Relaxed structures: GeS

Hydrostatic pressure was applied to GeS. The atoms and the lattice relaxed at each pressure.

GeS (Fm-3m), at 2.5 GPa, relaxed in r2SCAN (VASP):
{"group": "Fm-3m", "cell": {"a": 5.328}, "sites": [["Ge", "4a", 0, 0, 0], ["S", "4b", 0, 0, 0.5]]}

GeS (Fm-3m), at 5 GPa, relaxed in r2SCAN (VASP):
{"group": "Fm-3m", "cell": {"a": 5.275}, "sites": [["Ge", "4a", 0, 0, 0], ["S", "4b", 0, 0, 0.5]]}

GeS (Fm-3m), at 7.5 GPa, relaxed in r2SCAN (VASP):
{"group": "Fm-3m", "cell": {"a": 5.226}, "sites": [["Ge", "4a", 0, 0, 0], ["S", "4b", 0, 0, 0.5]]}
